Crystal record: Pt2CoNiCu4Al8 (Fmm2)

Pt2CoNiCu4Al8 was modelled from PtNiCu2Al4 (Pmm2; itself made from NiAl by substitution) by replacing 50% of the Ni by Co in an ordered pattern.

Structure relaxed by PBE in the program VASP. Relaxed separately: the machine-learned potential MACE-MPA-0.

Computing times, on virtual CPUs of a shared server
Method | k-points | One run
PBE (VASP) | 7×7×7 | 3.4 min on 8 CPUs
r2SCAN+rVV10 (VASP) | 7×7×7 | 11 min on 16 CPUs
MACE-MPA-0 | n/a | 1 s on 1 CPU
One run is the wall time to compute the 16-atom cell from scratch, at fixed geometry with those k-points, plus any analysis of its bands, orbitals and charges, which differs between methods.

The density of states is a broadened average over interpolated bands, and can be 20% or more from the value at the Fermi level itself. The properties listed below are for a state with no moment on Co or Ni.

data_Pt2CoNiCu4Al8
_symmetry_space_group_name_H-M 'Fmm2'
_symmetry_Int_Tables_number 42
_cell_length_a 6.426
_cell_length_b 8.171
_cell_length_c 16.31
_cell_angle_alpha 90
_cell_angle_beta 90
_cell_angle_gamma 90
loop_
_atom_site_label
_atom_site_fract_x
_atom_site_fract_y
_atom_site_fract_z
Al1 0.25 0.25 0.1264
Al2 0.2521 0 0.0072
Al3 0.25 0.25 0.3717
Al4 0.2541 0 0.2464
Co1 0 0 0.628
Ni1 0 0 0.1292
Cu1 0 0.2494 0.2486
Cu2 0 0 0.3706
Cu3 0 0 0.8748
Pt1 0 0.2503 0.4984

Property | Method and value
Formation energy (eV/atom) | PBE gives −0.498, MACE-MPA-0 gives −0.488
Volume per atom (Å³) | PBE gives 13.38, MACE-MPA-0 gives 13.22
Bulk modulus (GPa) | MACE-MPA-0 gives 149
Density of states within 0.4 eV of E_F (states/eV per atom) | PBE gives 0.30

It has no band gap in PBE. The force field EAM has no result, as it relaxes the crystal to another structure.

At 0 K, MACE-MPA-0 finds no imaginary vibration in a supercell of 64 atoms.